Relaxed structures: In2AsP

Biaxial strain was applied to In2AsP in the (001) plane. Positive strain is tensile. The atoms and the rest of the lattice relaxed, so that the only stress is the imposed one.

In2AsP (P-4m2), -2.4% biaxial strain in the (001) plane, relaxed in PBEsol:
{"group": "P-4m2", "cell": {"a": 4.128, "c": 6.135}, "sites": [["As", "1a", 0, 0, 0], ["In", "2g", 0, 0.5, 0.2581], ["P", "1c", 0.5, 0.5, 0.5]]}

In2AsP (P-4m2), -1.2% biaxial strain in the (001) plane, relaxed in PBEsol:
{"group": "P-4m2", "cell": {"a": 4.179, "c": 6.057}, "sites": [["As", "1a", 0, 0, 0], ["In", "2g", 0, 0.5, 0.2581], ["P", "1c", 0.5, 0.5, 0.5]]}

In2AsP (P-4m2), +1.2% biaxial strain in the (001) plane, relaxed in PBEsol:
{"group": "P-4m2", "cell": {"a": 4.281, "c": 5.899}, "sites": [["As", "1a", 0, 0, 0], ["In", "2g", 0, 0.5, 0.2583], ["P", "1c", 0.5, 0.5, 0.5]]}

In2AsP (P-4m2), +2.4% biaxial strain in the (001) plane, relaxed in PBEsol:
{"group": "P-4m2", "cell": {"a": 4.331, "c": 5.817}, "sites": [["As", "1a", 0, 0, 0], ["In", "2g", 0, 0.5, 0.2584], ["P", "1c", 0.5, 0.5, 0.5]]}

In2AsP (P-4m2), +2.4% biaxial strain in the (001) plane, other dimensions held, relaxed in PBEsol:
{"group": "P-4m2", "cell": {"a": 4.331, "c": 5.979}, "sites": [["As", "1a", 0, 0, 0], ["In", "2g", 0, 0.5, 0.2582], ["P", "1c", 0.5, 0.5, 0.5]]}
